Relaxed structures: SnGeBi4Se8

Biaxial strain was applied to a sheet of SnGeBi4Se8 in its plane. Positive strain is tensile. Only the atoms relaxed in the strained cells.

A sheet of SnGeBi4Se8, relaxed in r2SCAN+D3(BJ) (VASP):
14
Lattice="7.073 0 0 0 4.0833 0 0 0 23.715" pbc="T T F"
Se 0.001 0 6.452
Se 3.531 2.042 6.456
Bi 2.356 0 8.033
Bi 5.895 2.042 8.03
Se 4.719 0 9.996
Se 1.169 2.042 10.006
Bi 3.538 2.042 11.938
Bi 7.068 0 11.963
Se 2.364 0 13.546
Se 5.88 2.042 13.565
Ge 4.742 0 16.009
Sn 1.171 2.042 15.962
Se 6.963 0 17.332
Se 3.651 2.042 17.269

A sheet of SnGeBi4Se8, relaxed in rev-vdW-DF2 (VASP):
14
Lattice="7.129 0 0 0 4.1194 0 0 0 23.715" pbc="T T F"
Se 7.127 0 6.473
Se 3.557 2.06 6.479
Bi 2.373 0 8.064
Bi 5.94 2.06 8.06
Se 4.754 0 10.033
Se 1.179 2.06 10.043
Bi 7.123 0 11.984
Bi 3.565 2.06 11.964
Se 2.38 0 13.594
Se 5.929 2.06 13.611
Ge 4.783 0 15.912
Sn 1.183 2.06 15.887
Se 3.69 2.06 17.19
Se 7.014 0 17.264

A sheet of SnGeBi4Se8, +1% biaxial strain in its plane, relaxed in r2SCAN+D3(BJ) (VASP):
14
Lattice="7.1438 0 0 0 4.1241 0 0 0 23.715" pbc="T T F"
Se 0.001 0 6.515
Se 3.566 2.062 6.518
Bi 2.379 0 8.072
Bi 5.954 2.062 8.072
Se 4.765 0 10.022
Se 1.181 2.062 10.031
Bi 3.574 2.062 11.948
Bi 7.138 0 11.964
Se 2.385 0 13.532
Se 5.941 2.062 13.548
Sn 1.183 2.062 15.919
Ge 4.792 0 15.956
Se 3.693 2.062 17.197
Se 7.028 0 17.264

A sheet of SnGeBi4Se8, +1% biaxial strain in its plane, relaxed in rev-vdW-DF2 (VASP):
14
Lattice="7.1994 0 0 0 4.1603 0 0 0 23.715" pbc="T T F"
Se 7.197 0 6.53
Se 3.593 2.08 6.533
Bi 2.396 0 8.096
Bi 5.999 2.08 8.097
Se 4.8 0 10.054
Se 1.191 2.08 10.06
Bi 7.194 0 11.981
Bi 3.601 2.08 11.97
Se 2.401 0 13.576
Se 5.99 2.08 13.589
Ge 4.83 0 15.874
Sn 1.196 2.08 15.854
Se 3.729 2.08 17.137
Se 7.08 0 17.208

A sheet of SnGeBi4Se8, +2% biaxial strain in its plane, relaxed in r2SCAN+D3(BJ) (VASP):
14
Lattice="7.2146 0 0 0 4.1649 0 0 0 23.715" pbc="T T F"
Se 7.214 0 6.578
Se 3.602 2.082 6.581
Bi 2.401 0 8.11
Bi 6.012 2.082 8.112
Se 4.811 0 10.048
Se 1.193 2.082 10.055
Bi 3.608 2.082 11.947
Bi 7.207 0 11.96
Se 2.407 0 13.508
Se 6 2.082 13.524
Ge 4.843 0 15.914
Sn 1.196 2.082 15.882
Se 3.737 2.082 17.135
Se 7.093 0 17.204

A sheet of SnGeBi4Se8, +2% biaxial strain in its plane, relaxed in rev-vdW-DF2 (VASP):
14
Lattice="7.2707 0 0 0 4.2014 0 0 0 23.715" pbc="T T F"
Se 7.269 0 6.591
Se 3.63 2.101 6.593
Bi 2.42 0 8.133
Bi 6.058 2.101 8.138
Se 4.847 0 10.077
Se 1.204 2.101 10.081
Bi 7.265 0 11.98
Bi 3.637 2.101 11.975
Se 2.423 0 13.557
Se 6.051 2.101 13.568
Ge 4.877 0 15.829
Sn 1.207 2.101 15.814
Se 7.147 0 17.146
Se 3.768 2.101 17.076

A sheet of SnGeBi4Se8, +4% biaxial strain in its plane, relaxed in r2SCAN+D3(BJ) (VASP):
14
Lattice="7.356 0 0 0 4.2466 0 0 0 23.715" pbc="T T F"
Se 7.355 0 6.688
Se 3.672 2.123 6.69
Bi 2.447 0 8.175
Bi 6.13 2.123 8.181
Se 4.906 0 10.086
Se 1.217 2.123 10.089
Bi 7.348 0 11.956
Bi 3.679 2.123 11.956
Se 2.451 0 13.468
Se 6.12 2.123 13.481
Ge 4.942 0 15.837
Sn 1.215 2.123 15.826
Se 3.823 2.123 17.024
Se 7.22 0 17.101

A sheet of SnGeBi4Se8, +4% biaxial strain in its plane, relaxed in rev-vdW-DF2 (VASP):
14
Lattice="7.4133 0 0 0 4.2838 0 0 0 23.715" pbc="T T F"
Se 7.409 0 6.707
Se 3.7 2.142 6.708
Bi 2.466 0 8.203
Bi 6.175 2.142 8.212
Se 4.94 0 10.119
Se 1.228 2.142 10.119
Bi 7.407 0 11.976
Bi 3.707 2.142 11.983
Se 2.464 0 13.517
Se 6.173 2.142 13.524
Ge 4.98 0 15.75
Sn 1.232 2.142 15.744
Se 7.283 0 17.034
Se 3.848 2.142 16.962
